Crystal record: CdCo2Zn7O10 (P3m1)

The starting structure is that of CoZn4O5 (P3m1), with the Zn on one of its sites replaced by Cd.

VASP relaxed the atoms and the lattice in PBE+U, with PBE PAW potentials (O, Co, Zn, Cd), a 520 eV cutoff, Gaussian smearing of 0.05 eV, U = 3.32 eV on Co d and 8×8×1 k-points along the computed cell's own vectors. r2SCAN was run once at that geometry, with no U, from the same starting spins. The spins are collinear and spin–orbit coupling is left out, so no moment has an orbital part. An atom's moment is the part within a sphere round it, so the atoms' moments needn't add up to the cell's. In a test, such moments on V to Ni lay typically 0.2 to 0.4 μB from measured ordered moments. In a test, a search of spin orders like the one below ended with antiparallel spins for three in four known antiferromagnets, and with parallel ones for seven in eight ferromagnets.

Computing times, on virtual CPUs of a shared Intel Xeon server
Method | k-points | Work | Runs | Total CPU time
PBE+U (VASP) | 8×8×1 | 1 cell of 20 atoms, relaxed | 4 | 2.4 h
r2SCAN (VASP) | 8×8×1 | 1 cell of 20 atoms, fixed geometry | 1 | 2.8 h
A total includes any relaxation, mostly from another method's geometry, and further runs for band edges, spin states, other properties or references, whose cells and meshes can differ.

In a metal, r2SCAN tends to overstate moments. The PBE+U formation energy is against the pure elements, each relaxed by the same method but with no U on Co. It includes the fitted corrections of Wang et al. (2021) that the Materials Project uses: −0.687 eV for each O and −1.638 eV for each Co. In a test on known compounds, such values lay typically 0.05 eV per atom from measured enthalpies, and over 0.18 in one case of ten. It doesn't show whether the crystal is stable against other compounds.

Net spin moment of the 20-atom cell: PBE+U gives 5.99 μB, r2SCAN gives 6.03 μB
Formation energy: PBE+U gives −1.622 eV/atom
Volume: PBE+U gives 12.80 Å³ per atom

In PBE+U the state given has parallel spins, and no gap or one of under 0.1 eV. Its spins started with sizes of 4 μB on Co. The crystal was first relaxed from a start with parallel spins, and one other pattern of signs was then tried at that geometry. The first state is the one given. The other had antiparallel spins that cancel, and lay within 1 meV per atom of Co of it, above or below. So small a difference leaves the true order open. The relaxation kept the symmetry of the atoms and their starting spins. Any distortions of under 0.02 Å were then averaged out.

The crystal is trigonal, P3m1 (No. 156), with a = 3.313 Å, c = 26.935 Å. These and the sites are of the conventional cell, and the computed one has 20 atoms.

Element | Site | Position | Spin moment in PBE+U (μB) | Spin moment in r2SCAN (μB)
O | 1a | 0, 0, 0.0191 | 0.12 | 0.18
O | 1a | 0, 0, 0.2148 | 0.00 | 0.00
O | 1a | 0, 0, 0.4339 | 0.00 | 0.00
O | 1a | 0, 0, 0.6290 | 0.00 | 0.00
O | 1a | 0, 0, 0.8241 | 0.12 | 0.18
O | 1b | 1/3, 2/3, 0.1169 | 0.00 | 0.00
O | 1b | 1/3, 2/3, 0.3127 | 0.00 | 0.00
O | 1b | 1/3, 2/3, 0.5310 | 0.00 | 0.00
O | 1b | 1/3, 2/3, 0.7270 | 0.04 | 0.06
O | 1b | 1/3, 2/3, 0.9219 | 0.05 | 0.06
Co | 1b | 1/3, 2/3, 0.8011 | 2.70 | 2.65
Co | 1b | 1/3, 2/3, 0.9962 | 2.70 | 2.65
Zn | 1a | 0, 0, 0.0934 | 0.00 | 0.00
Zn | 1a | 0, 0, 0.2893 | 0.00 | 0.00
Zn | 1a | 0, 0, 0.5074 | 0.00 | 0.00
Zn | 1a | 0, 0, 0.7033 | 0.01 | 0.01
Zn | 1a | 0, 0, 0.8984 | 0.01 | 0.01
Zn | 1b | 1/3, 2/3, 0.1914 | 0.00 | 0.00
Zn | 1b | 1/3, 2/3, 0.6053 | 0.00 | 0.00
Cd | 1b | 1/3, 2/3, 0.3961 | 0.00 | 0.00